Relaxed structures: ScIr2In

In ScIr2In, every Sc atom was replaced by Mg, Ti or Hf. Each began in the structure of ScIr2In, and the atoms and the lattice relaxed within its symmetry.

ScIr2In (P4/mmm), relaxed in LDA (VASP):
{"group": "P4/mmm", "cell": {"a": 4.262, "c": 3.508}, "sites": [["In", "1c", 0.5, 0.5, 0], ["Ir", "2e", 0, 0.5, 0.5], ["Sc", "1a", 0, 0, 0]]}

ScIr2In (P4/mmm), relaxed in rMS-RPBEl (VASP):
{"group": "P4/mmm", "cell": {"a": 4.316, "c": 3.55}, "sites": [["In", "1c", 0.5, 0.5, 0], ["Ir", "2e", 0, 0.5, 0.5], ["Sc", "1a", 0, 0, 0]]}

ScIr2In (P4/mmm), relaxed in TPSS (VASP):
{"group": "P4/mmm", "cell": {"a": 4.335, "c": 3.525}, "sites": [["In", "1c", 0.5, 0.5, 0], ["Ir", "2e", 0, 0.5, 0.5], ["Sc", "1a", 0, 0, 0]]}

ScIr2In (P4/mmm), relaxed in vdW-DF2 (SIESTA):
{"group": "P4/mmm", "cell": {"a": 4.465, "c": 3.638}, "sites": [["In", "1c", 0.5, 0.5, 0], ["Ir", "2e", 0, 0.5, 0.5], ["Sc", "1a", 0, 0, 0]]}

MgIr2In (P4/mmm), relaxed in LDA (VASP):
{"group": "P4/mmm", "cell": {"a": 4.398, "c": 3.167}, "sites": [["In", "1c", 0.5, 0.5, 0], ["Ir", "2e", 0, 0.5, 0.5], ["Mg", "1a", 0, 0, 0]]}

MgIr2In (P4/mmm), relaxed in rMS-RPBEl (VASP):
{"group": "P4/mmm", "cell": {"a": 4.447, "c": 3.195}, "sites": [["In", "1c", 0.5, 0.5, 0], ["Ir", "2e", 0, 0.5, 0.5], ["Mg", "1a", 0, 0, 0]]}

MgIr2In (P4/mmm), relaxed in TPSS (VASP):
{"group": "P4/mmm", "cell": {"a": 4.46, "c": 3.2}, "sites": [["In", "1c", 0.5, 0.5, 0], ["Ir", "2e", 0, 0.5, 0.5], ["Mg", "1a", 0, 0, 0]]}

MgIr2In (P4/mmm), relaxed in vdW-DF2 (SIESTA):
{"group": "P4/mmm", "cell": {"a": 4.592, "c": 3.308}, "sites": [["In", "1c", 0.5, 0.5, 0], ["Ir", "2e", 0, 0.5, 0.5], ["Mg", "1a", 0, 0, 0]]}

TiIr2In (P4/mmm), relaxed in PBEsol (our DFT code):
{"group": "P4/mmm", "cell": {"a": 4.164, "c": 3.585}, "sites": [["In", "1c", 0.5, 0.5, 0], ["Ir", "2e", 0, 0.5, 0.5], ["Ti", "1a", 0, 0, 0]]}

TiIr2In (P4/mmm), relaxed in LDA (VASP):
{"group": "P4/mmm", "cell": {"a": 4.139, "c": 3.572}, "sites": [["In", "1c", 0.5, 0.5, 0], ["Ir", "2e", 0, 0.5, 0.5], ["Ti", "1a", 0, 0, 0]]}

TiIr2In (P4/mmm), relaxed in rMS-RPBEl (VASP):
{"group": "P4/mmm", "cell": {"a": 4.19, "c": 3.586}, "sites": [["In", "1c", 0.5, 0.5, 0], ["Ir", "2e", 0, 0.5, 0.5], ["Ti", "1a", 0, 0, 0]]}

TiIr2In (P4/mmm), relaxed in TPSS (VASP):
{"group": "P4/mmm", "cell": {"a": 4.198, "c": 3.595}, "sites": [["In", "1c", 0.5, 0.5, 0], ["Ir", "2e", 0, 0.5, 0.5], ["Ti", "1a", 0, 0, 0]]}

TiIr2In (P4/mmm), relaxed in vdW-DF2 (SIESTA):
{"group": "P4/mmm", "cell": {"a": 4.345, "c": 3.68}, "sites": [["In", "1c", 0.5, 0.5, 0], ["Ir", "2e", 0, 0.5, 0.5], ["Ti", "1a", 0, 0, 0]]}

HfIr2In (P4/mmm), relaxed in PBEsol (our DFT code):
{"group": "P4/mmm", "cell": {"a": 4.282, "c": 3.635}, "sites": [["Hf", "1a", 0, 0, 0], ["In", "1c", 0.5, 0.5, 0], ["Ir", "2e", 0, 0.5, 0.5]]}

HfIr2In (P4/mmm), relaxed in LDA (VASP):
{"group": "P4/mmm", "cell": {"a": 4.252, "c": 3.618}, "sites": [["Hf", "1a", 0, 0, 0], ["In", "1c", 0.5, 0.5, 0], ["Ir", "2e", 0, 0.5, 0.5]]}

HfIr2In (P4/mmm), relaxed in rMS-RPBEl (VASP):
{"group": "P4/mmm", "cell": {"a": 4.292, "c": 3.64}, "sites": [["Hf", "1a", 0, 0, 0], ["In", "1c", 0.5, 0.5, 0], ["Ir", "2e", 0, 0.5, 0.5]]}

HfIr2In (P4/mmm), relaxed in TPSS (VASP):
{"group": "P4/mmm", "cell": {"a": 4.31, "c": 3.644}, "sites": [["Hf", "1a", 0, 0, 0], ["In", "1c", 0.5, 0.5, 0], ["Ir", "2e", 0, 0.5, 0.5]]}

HfIr2In (P4/mmm), relaxed in vdW-DF2 (SIESTA):
{"group": "P4/mmm", "cell": {"a": 4.458, "c": 3.725}, "sites": [["Hf", "1a", 0, 0, 0], ["In", "1c", 0.5, 0.5, 0], ["Ir", "2e", 0, 0.5, 0.5]]}

TiIr2In (P4/mmm), held on the lattice of ScIr2In, relaxed in r2SCAN (our DFT code):
{"group": "P4/mmm", "cell": {"a": 4.336, "c": 3.512}, "sites": [["In", "1c", 0.5, 0.5, 0], ["Ir", "2e", 0, 0.5, 0.5], ["Ti", "1a", 0, 0, 0]]}

TiIr2In (P4/mmm), held on the lattice of ScIr2In, relaxed in PBEsol (our DFT code):
{"group": "P4/mmm", "cell": {"a": 4.289, "c": 3.526}, "sites": [["In", "1c", 0.5, 0.5, 0], ["Ir", "2e", 0, 0.5, 0.5], ["Ti", "1a", 0, 0, 0]]}

TiIr2In (P4/mmm), held on the lattice of ScIr2In, relaxed in LDA (VASP):
{"group": "P4/mmm", "cell": {"a": 4.262, "c": 3.508}, "sites": [["In", "1c", 0.5, 0.5, 0], ["Ir", "2e", 0, 0.5, 0.5], ["Ti", "1a", 0, 0, 0]]}

TiIr2In (P4/mmm), held on the lattice of ScIr2In, relaxed in rMS-RPBEl (VASP):
{"group": "P4/mmm", "cell": {"a": 4.316, "c": 3.55}, "sites": [["In", "1c", 0.5, 0.5, 0], ["Ir", "2e", 0, 0.5, 0.5], ["Ti", "1a", 0, 0, 0]]}

TiIr2In (P4/mmm), held on the lattice of ScIr2In, relaxed in TPSS (VASP):
{"group": "P4/mmm", "cell": {"a": 4.336, "c": 3.524}, "sites": [["In", "1c", 0.5, 0.5, 0], ["Ir", "2e", 0, 0.5, 0.5], ["Ti", "1a", 0, 0, 0]]}

TiIr2In (P4/mmm), held on the lattice of ScIr2In, relaxed in vdW-DF2 (SIESTA):
{"group": "P4/mmm", "cell": {"a": 4.465, "c": 3.638}, "sites": [["In", "1c", 0.5, 0.5, 0], ["Ir", "2e", 0, 0.5, 0.5], ["Ti", "1a", 0, 0, 0]]}
